Relaxed structures from a DFT study of interstitial As in ZrO2 (Pca21)

They can include metastable forms and reference structures, such as a clean host or a free molecule. Learned potentials proposed many of the starting structures, and made any amorphous part.

A periodic cell (AsO64Zr32, charge -2, atomic moments summing to 0.6 μB), relaxed in r2SCAN:
97
Lattice="10.5722 0 0 5.2861 -10.1442 0 5.2861 0 -10.1948" pbc="T T T"
Zr 10.843 -9.001 -10.175
Zr 16.185 -9.22 -10.14
Zr 12.816 -6.6 -9.878
O 12.97 -8.67 -9.739
O 17.224 -5.272 -8.974
O 9.258 -4.814 -8.973
O 14.506 -4.785 -8.987
O 14.753 -10.081 -8.891
O 19.95 -9.891 -8.935
O 6.591 -0.403 -8.864
O 12.093 -0.252 -8.907
O 11.799 -5.174 -8.848
O 11.214 -7.839 -8.359
O 11.278 -2.869 -8.363
O 8.626 -2.188 -8.357
O 8.56 -7.166 -8.31
O 5.923 -2.963 -8.306
O 13.921 -2.134 -8.343
O 16.527 -8.079 -8.204
O 13.732 -7.046 -7.933
Zr 15.642 -6.251 -7.75
Zr 13.036 -8.988 -7.669
Zr 18.385 -8.933 -7.658
Zr 7.715 -3.862 -7.699
Zr 13.081 -3.885 -7.7
Zr 10.308 -6.15 -7.635
Zr 5.11 -1.207 -7.637
Zr 10.442 -1.228 -7.603
O 9.184 -9.936 -6.383
O 14.431 -9.95 -6.4
O 6.502 -5.277 -6.396
O 11.824 -5.236 -6.378
O 9.136 -4.821 -6.426
O 14.486 -4.81 -6.393
O 11.845 -0.208 -6.395
O 6.511 -0.139 -6.374
O 12.547 -2.839 -5.86
O 7.313 -7.986 -5.835
O 9.897 -7.184 -5.814
O 15.213 -7.204 -5.817
O 7.247 -2.862 -5.814
O 4.621 -2.162 -5.759
O 9.883 -2.14 -5.775
O 12.541 -7.969 -5.731
Zr 16.042 -8.945 -5.223
Zr 8.064 -6.221 -5.155
Zr 13.471 -6.241 -5.164
Zr 10.802 -3.833 -5.151
Zr 10.768 -8.892 -5.102
Zr 5.475 -3.902 -5.091
Zr 8.088 -1.154 -5.094
Zr 13.419 -1.156 -5.124
O 9.345 -4.806 -3.98
O 9.38 -9.922 -3.858
O 14.675 -9.924 -3.867
O 12.08 -5.184 -3.896
O 12.02 -0.167 -3.861
O 6.767 -5.243 -3.788
O 14.7 -4.876 -3.831
O 6.726 -0.142 -3.833
O 6.031 -7.914 -3.56
O 8.729 -7.23 -3.384
O 11.35 -7.897 -3.276
O 11.331 -2.856 -3.303
O 6.026 -2.84 -3.271
O 3.381 -2.142 -3.27
O 14.004 -7.222 -3.2
O 8.66 -2.119 -3.229
Zr 10.467 -6.096 -2.802
Zr 7.769 -8.892 -2.668
Zr 13.107 -8.917 -2.569
Zr 13.148 -3.876 -2.562
Zr 5.151 -1.14 -2.603
Zr 10.461 -1.148 -2.596
Zr 5.284 -6.363 -2.45
Zr 7.805 -3.857 -2.515
O 9.437 -4.548 -1.52
O 6.784 -7.583 -1.366
O 11.925 -5.272 -1.359
O 9.264 -9.858 -1.323
O 14.553 -9.893 -1.323
O 3.94 -4.858 -1.296
O 6.645 -0.272 -1.318
O 1.332 -0.145 -1.333
O 6.538 -5.132 -1.209
O 12.594 -8.051 -0.652
O 1.99 -2.85 -0.709
O 7.275 -2.848 -0.67
O 4.6 -2.093 -0.739
O 9.985 -2.066 -0.669
O 4.57 -7.219 -0.565
As 9.861 -6.981 -0.471
Zr 10.759 -3.893 -0.067
Zr 13.386 -6.235 -0.044
Zr 5.422 -3.807 -0.026
Zr 8.215 -1.165 -0.043
Zr 2.826 -1.056 -0.009
